Relaxed structures: TiCoGe2Si2

One point defect at a time was put into TiCoGe2Si2: Si vacancy (10-fold site); Co-on-Ti antisite; Ti interstitial. The perfect cell has 24 atoms. Its lattice was held, and the atoms relaxed.

A neutral Si vacancy (10-fold site) in TiCoGe2Si2 (R3m), 24-atom cell, relaxed in PBE (GPAW):
{"group": "R3m", "cell": {"a": 7.434, "c": 23.615}, "sites": [["Co", "3a", 0, 0, 0.5049], ["Co", "9b", 0.1945, 0.3889, 0.8316], ["Ge", "3a", 0, 0, 0.1026], ["Ge", "3a", 0, 0, 0.4023], ["Ge", "9b", 0.0262, 0.5131, 0.3956], ["Ge", "9b", 0.1753, 0.3505, 0.4719], ["Si", "3a", 0, 0, 0.6005], ["Si", "9b", 0.0009, 0.5004, 0.8834], ["Si", "9b", 0.0255, 0.5127, 0.5941], ["Ti", "3a", 0, 0, 0.9946], ["Ti", "9b", 0.0147, 0.5074, 0.9953]]}

A neutral Co-on-Ti antisite in TiCoGe2Si2 (R3m), 24-atom cell, relaxed in PBE (GPAW):
{"group": "R3m", "cell": {"a": 7.434, "c": 23.615}, "sites": [["Co", "3a", 0, 0, 0.503], ["Co", "3a", 0, 0, 0.9813], ["Co", "9b", 0.001, 0.5005, 0.5038], ["Ge", "3a", 0, 0, 0.1312], ["Ge", "3a", 0, 0, 0.3971], ["Ge", "9b", 0.1675, 0.335, 0.4586], ["Ge", "9b", 0.1742, 0.3484, 0.7287], ["Si", "3a", 0, 0, 0.5999], ["Si", "3a", 0, 0, 0.8769], ["Si", "9b", 0.0072, 0.5036, 0.6009], ["Si", "9b", 0.1673, 0.3347, 0.2142], ["Ti", "9b", 0.1667, 0.3334, 0.3306]]}

A neutral Ti interstitial in TiCoGe2Si2 (R3m), 24-atom cell, relaxed in PBE (GPAW):
{"group": "R3m", "cell": {"a": 7.434, "c": 23.615}, "sites": [["Co", "3a", 0, 0, 0.4933], ["Co", "9b", 0.1677, 0.3354, 0.8303], ["Ge", "3a", 0, 0, 0.1132], ["Ge", "3a", 0, 0, 0.3888], ["Ge", "9b", 0.0081, 0.5041, 0.3902], ["Ge", "9b", 0.1677, 0.3353, 0.4523], ["Si", "3a", 0, 0, 0.5938], ["Si", "3a", 0, 0, 0.8657], ["Si", "9b", 0.0296, 0.5148, 0.595], ["Si", "9b", 0.1783, 0.3566, 0.2022], ["Ti", "3a", 0, 0, 0.2322], ["Ti", "3a", 0, 0, 0.993], ["Ti", "9b", 0.0029, 0.5015, 0.9891]]}
